Relaxed structures: Nb2Cu3

In Nb2Cu3, every Nb atom was replaced by Ti or Ta. Each began in the structure of Nb2Cu3, and the atoms and the lattice relaxed within its symmetry.

Nb2Cu3 (I4/mmm), unstable to distortion according to a learned potential, relaxed in PBEsol (VASP):
{"group": "I4/mmm", "cell": {"a": 3.117, "c": 14.457}, "sites": [["Cu", "2a", 0, 0, 0], ["Cu", "4e", 0, 0, 0.2086], ["Nb", "4e", 0, 0, 0.3972]]}

Ta2Cu3 (I4/mmm), relaxed in PBEsol (VASP):
{"group": "I4/mmm", "cell": {"a": 2.754, "c": 18.378}, "sites": [["Cu", "2a", 0, 0, 0], ["Cu", "4e", 0, 0, 0.208], ["Ta", "4e", 0, 0, 0.396]]}
